Relaxed structures: In4AlN5

Biaxial strain was applied to In4AlN5 in the (001) plane. Positive strain is tensile. Indices refer to the conventional cell of the ordered crystal (Cm). The atoms and the rest of the lattice relaxed, so that the only stress is the imposed one.

In4AlN5 (Cm), relaxed in PBEsol (VASP):
{"group": "Cm", "cell": {"a": 11.405, "b": 3.427, "c": 8.436, "beta": 119.5}, "sites": [["Al", "2a", 0.2995, 0.5, 0.201], ["In", "2a", 0.0075, 0, 0.0072], ["In", "2a", 0.093, 0.5, 0.3941], ["In", "2a", 0.2066, 0, 0.815], ["In", "2a", 0.3951, 0, 0.5861], ["N", "2a", 0.1031, 0.5, 0.655], ["N", "2a", 0.2196, 0, 0.0818], ["N", "2a", 0.2919, 0.5, 0.4209], ["N", "2a", 0.4049, 0, 0.8462], ["N", "2a", 0.4788, 0.5, 0.2426]]}

In4AlN5 (Cm), -0.5% biaxial strain in the (001) plane, relaxed in r2SCAN (VASP):
{"group": "Cm", "cell": {"a": 11.371, "b": 3.414, "c": 8.462, "beta": 118.98}, "sites": [["Al", "2a", 0.2003, 0, 0.7985], ["In", "2a", 0.1051, 0.5, 0.4139], ["In", "2a", 0.2936, 0.5, 0.1847], ["In", "2a", 0.4072, 0, 0.6059], ["In", "2a", 0.4926, 0.5, 0.9926], ["N", "2a", 0.0216, 0, 0.7575], ["N", "2a", 0.0949, 0.5, 0.154], ["N", "2a", 0.2079, 0, 0.5799], ["N", "2a", 0.2801, 0.5, 0.9178], ["N", "2a", 0.3967, 0, 0.3454]]}

In4AlN5 (Cm), -0.5% biaxial strain in the (001) plane, relaxed in PBEsol (VASP):
{"group": "Cm", "cell": {"a": 11.348, "b": 3.41, "c": 8.442, "beta": 119.03}, "sites": [["Al", "2a", 0.2995, 0.5, 0.2011], ["In", "2a", 0.0072, 0, 0.0072], ["In", "2a", 0.093, 0.5, 0.3943], ["In", "2a", 0.2062, 0, 0.815], ["In", "2a", 0.3949, 0, 0.5864], ["N", "2a", 0.1032, 0.5, 0.6547], ["N", "2a", 0.2195, 0, 0.0816], ["N", "2a", 0.2923, 0.5, 0.421], ["N", "2a", 0.405, 0, 0.846], ["N", "2a", 0.4791, 0.5, 0.2427]]}

In4AlN5 (Cm), -1% biaxial strain in the (001) plane, relaxed in r2SCAN (VASP):
{"group": "Cm", "cell": {"a": 11.314, "b": 3.397, "c": 8.468, "beta": 118.52}, "sites": [["Al", "2a", 0.2003, 0, 0.7984], ["In", "2a", 0.1052, 0.5, 0.4136], ["In", "2a", 0.294, 0.5, 0.1846], ["In", "2a", 0.4072, 0, 0.6057], ["In", "2a", 0.4929, 0.5, 0.9925], ["N", "2a", 0.0214, 0, 0.7574], ["N", "2a", 0.0948, 0.5, 0.1542], ["N", "2a", 0.2075, 0, 0.5799], ["N", "2a", 0.2801, 0.5, 0.918], ["N", "2a", 0.3966, 0, 0.3457]]}

In4AlN5 (Cm), -1% biaxial strain in the (001) plane, relaxed in PBEsol (VASP):
{"group": "Cm", "cell": {"a": 11.291, "b": 3.393, "c": 8.449, "beta": 118.57}, "sites": [["Al", "2a", 0.2005, 0, 0.7989], ["In", "2a", 0.1052, 0.5, 0.4133], ["In", "2a", 0.2941, 0.5, 0.1849], ["In", "2a", 0.407, 0, 0.6055], ["In", "2a", 0.493, 0.5, 0.9927], ["N", "2a", 0.0207, 0, 0.7572], ["N", "2a", 0.0949, 0.5, 0.1541], ["N", "2a", 0.2074, 0, 0.579], ["N", "2a", 0.2805, 0.5, 0.9187], ["N", "2a", 0.3967, 0, 0.3456]]}

In4AlN5 (Cm), -1.5% biaxial strain in the (001) plane, relaxed in r2SCAN (VASP):
{"group": "Cm", "cell": {"a": 11.257, "b": 3.38, "c": 8.475, "beta": 118.07}, "sites": [["Al", "2a", 0.2997, 0.5, 0.2016], ["In", "2a", 0.0068, 0, 0.0076], ["In", "2a", 0.0928, 0.5, 0.3945], ["In", "2a", 0.2057, 0, 0.8154], ["In", "2a", 0.3946, 0, 0.5866], ["N", "2a", 0.1035, 0.5, 0.654], ["N", "2a", 0.2199, 0, 0.0819], ["N", "2a", 0.2928, 0.5, 0.4201], ["N", "2a", 0.4053, 0, 0.8456], ["N", "2a", 0.4789, 0.5, 0.2426]]}

In4AlN5 (Cm), -1.5% biaxial strain in the (001) plane, relaxed in PBEsol (VASP):
{"group": "Cm", "cell": {"a": 11.234, "b": 3.375, "c": 8.456, "beta": 118.11}, "sites": [["Al", "2a", 0.2994, 0.5, 0.2012], ["In", "2a", 0.0067, 0, 0.0074], ["In", "2a", 0.0931, 0.5, 0.3947], ["In", "2a", 0.2055, 0, 0.8151], ["In", "2a", 0.3947, 0, 0.5869], ["N", "2a", 0.1034, 0.5, 0.654], ["N", "2a", 0.2195, 0, 0.0811], ["N", "2a", 0.293, 0.5, 0.421], ["N", "2a", 0.4052, 0, 0.8457], ["N", "2a", 0.4796, 0.5, 0.2428]]}

In4AlN5 (Cm), -1.5% biaxial strain in the (001) plane, other dimensions held, relaxed in r2SCAN (VASP):
{"group": "Cm", "cell": {"a": 11.257, "b": 3.38, "c": 8.426, "beta": 119.08}, "sites": [["Al", "2a", 0.2994, 0.5, 0.2012], ["In", "2a", 0.0075, 0, 0.0081], ["In", "2a", 0.0928, 0.5, 0.3948], ["In", "2a", 0.2065, 0, 0.8163], ["In", "2a", 0.3945, 0, 0.5861], ["N", "2a", 0.1035, 0.5, 0.6545], ["N", "2a", 0.2202, 0, 0.0823], ["N", "2a", 0.2919, 0.5, 0.4192], ["N", "2a", 0.4054, 0, 0.8454], ["N", "2a", 0.4783, 0.5, 0.242]]}

In4AlN5 (Cm), -1.5% biaxial strain in the (001) plane, other dimensions held, relaxed in PBEsol (VASP):
{"group": "Cm", "cell": {"a": 11.234, "b": 3.375, "c": 8.405, "beta": 119.13}, "sites": [["Al", "2a", 0.2008, 0, 0.7992], ["In", "2a", 0.1054, 0.5, 0.4136], ["In", "2a", 0.2937, 0.5, 0.184], ["In", "2a", 0.407, 0, 0.605], ["In", "2a", 0.4926, 0.5, 0.9921], ["N", "2a", 0.021, 0, 0.7578], ["N", "2a", 0.0948, 0.5, 0.1545], ["N", "2a", 0.2079, 0, 0.5799], ["N", "2a", 0.2802, 0.5, 0.9184], ["N", "2a", 0.3966, 0, 0.3454]]}
